Relaxed structures: Nb4WC2N3

One point defect at a time was put into Nb4WC2N3: W vacancy; Nb-on-W antisite. The perfect cell has 40 atoms. Its lattice was held, and the atoms relaxed.

Nb4WC2N3 (P-6m2), relaxed in r2SCAN:
{"group": "P-6m2", "cell": {"a": 2.966, "c": 14.388}, "sites": [["C", "2g", 0, 0, 0.2014], ["N", "1a", 0, 0, 0], ["N", "2g", 0, 0, 0.4089], ["Nb", "2h", "1/3", "2/3", 0.1005], ["Nb", "2h", "1/3", "2/3", 0.2984], ["W", "1d", "1/3", "2/3", 0.5]]}

Nb4WC2N3 (P-6m2), relaxed in PBEsol:
{"group": "P-6m2", "cell": {"a": 2.948, "c": 14.278}, "sites": [["C", "2g", 0, 0, 0.2014], ["N", "1a", 0, 0, 0], ["N", "2g", 0, 0, 0.4076], ["Nb", "2h", "1/3", "2/3", 0.1005], ["Nb", "2h", "1/3", "2/3", 0.2991], ["W", "1d", "1/3", "2/3", 0.5]]}

Nb4WC2N3 (P-6m2), relaxed in r2SCAN+SOC:
{"group": "P-6m2", "cell": {"a": 2.966, "c": 14.388}, "sites": [["C", "2g", 0, 0, 0.2014], ["N", "1a", 0, 0, 0], ["N", "2g", 0, 0, 0.4089], ["Nb", "2i", "2/3", "1/3", 0.1005], ["Nb", "2i", "2/3", "1/3", 0.2984], ["W", "1f", "2/3", "1/3", 0.5]]}

A neutral W vacancy in Nb4WC2N3 (P-6m2), 40-atom cell, relaxed in r2SCAN:
{"group": "P-6m2", "cell": {"a": 5.933, "c": 14.388}, "sites": [["C", "2h", "1/3", "2/3", 0.2004], ["C", "6n", 0.3312, 0.1656, 0.2044], ["N", "1c", "1/3", "2/3", 0], ["N", "2h", "1/3", "2/3", 0.4106], ["N", "3j", 0.3311, 0.1655, 0], ["N", "6n", 0.3544, 0.1772, 0.4049], ["Nb", "2g", 0, 0, 0.1037], ["Nb", "2g", 0, 0, 0.3116], ["Nb", "6n", 0.0004, 0.5002, 0.1021], ["Nb", "6n", 0.5017, 0.0033, 0.3011], ["W", "3k", 0.5049, 0.0098, 0.5]]}

A neutral W vacancy in Nb4WC2N3 (P-6m2), 40-atom cell, relaxed in PBEsol:
{"group": "P-6m2", "cell": {"a": 5.897, "c": 14.278}, "sites": [["C", "2h", "1/3", "2/3", 0.2004], ["C", "6n", 0.3309, 0.1655, 0.2042], ["N", "1c", "1/3", "2/3", 0], ["N", "2h", "1/3", "2/3", 0.4098], ["N", "3j", 0.331, 0.1655, 0], ["N", "6n", 0.3538, 0.1769, 0.4044], ["Nb", "2g", 0, 0, 0.1033], ["Nb", "2g", 0, 0, 0.3118], ["Nb", "6n", 0.0003, 0.5002, 0.1018], ["Nb", "6n", 0.5016, 0.0031, 0.3014], ["W", "3k", 0.5042, 0.0084, 0.5]]}

A neutral W vacancy in Nb4WC2N3 (P-6m2), 40-atom cell, relaxed in r2SCAN+SOC:
{"group": "P-6m2", "cell": {"a": 5.932, "c": 14.388}, "sites": [["C", "2h", "1/3", "2/3", 0.2005], ["C", "6n", 0.3312, 0.1656, 0.2044], ["N", "1c", "1/3", "2/3", 0], ["N", "2h", "1/3", "2/3", 0.4107], ["N", "3j", 0.3311, 0.1656, 0], ["N", "6n", 0.3543, 0.1771, 0.4049], ["Nb", "2g", 0, 0, 0.1036], ["Nb", "2g", 0, 0, 0.3116], ["Nb", "6n", 0.0004, 0.5002, 0.1021], ["Nb", "6n", 0.5017, 0.0034, 0.3011], ["W", "3k", 0.505, 0.0099, 0.5]]}

A neutral Nb-on-W antisite in Nb4WC2N3 (P-6m2), 40-atom cell, relaxed in r2SCAN:
{"group": "P-6m2", "cell": {"a": 5.933, "c": 14.388}, "sites": [["C", "2h", "1/3", "2/3", 0.2012], ["C", "6n", 0.3337, 0.1668, 0.2012], ["N", "1c", "1/3", "2/3", 0], ["N", "2h", "1/3", "2/3", 0.4089], ["N", "3j", 0.3331, 0.1665, 0], ["N", "6n", 0.3381, 0.169, 0.4073], ["Nb", "1b", 0, 0, 0.5], ["Nb", "2g", 0, 0, 0.1008], ["Nb", "2g", 0, 0, 0.2985], ["Nb", "6n", 0.0002, 0.5001, 0.1007], ["Nb", "6n", 0.5005, 0.001, 0.2984], ["W", "3k", 0.5002, 0.0004, 0.5]]}

A neutral Nb-on-W antisite in Nb4WC2N3 (P-6m2), 40-atom cell, relaxed in PBEsol:
{"group": "P-6m2", "cell": {"a": 5.897, "c": 14.278}, "sites": [["C", "2h", "1/3", "2/3", 0.2011], ["C", "6n", 0.3336, 0.1668, 0.2012], ["N", "1c", "1/3", "2/3", 0], ["N", "2h", "1/3", "2/3", 0.4077], ["N", "3j", 0.3331, 0.1665, 0], ["N", "6n", 0.3378, 0.1689, 0.4064], ["Nb", "1b", 0, 0, 0.5], ["Nb", "2g", 0, 0, 0.1006], ["Nb", "2g", 0, 0, 0.2991], ["Nb", "6n", 0.0001, 0.5001, 0.1006], ["Nb", "6n", 0.5004, 0.0009, 0.299], ["W", "3k", 0.5003, 0.0005, 0.5]]}

A neutral Nb-on-W antisite in Nb4WC2N3 (P-6m2), 40-atom cell, relaxed in r2SCAN+SOC:
{"group": "P-6m2", "cell": {"a": 5.932, "c": 14.388}, "sites": [["C", "2h", "1/3", "2/3", 0.2012], ["C", "6n", 0.3337, 0.1668, 0.2012], ["N", "1c", "1/3", "2/3", 0], ["N", "2h", "1/3", "2/3", 0.4088], ["N", "3j", 0.3331, 0.1665, 0], ["N", "6n", 0.3381, 0.169, 0.4072], ["Nb", "1b", 0, 0, 0.5], ["Nb", "2g", 0, 0, 0.1008], ["Nb", "2g", 0, 0, 0.2985], ["Nb", "6n", 0.0002, 0.5001, 0.1007], ["Nb", "6n", 0.5005, 0.001, 0.2985], ["W", "3k", 0.5002, 0.0004, 0.5]]}
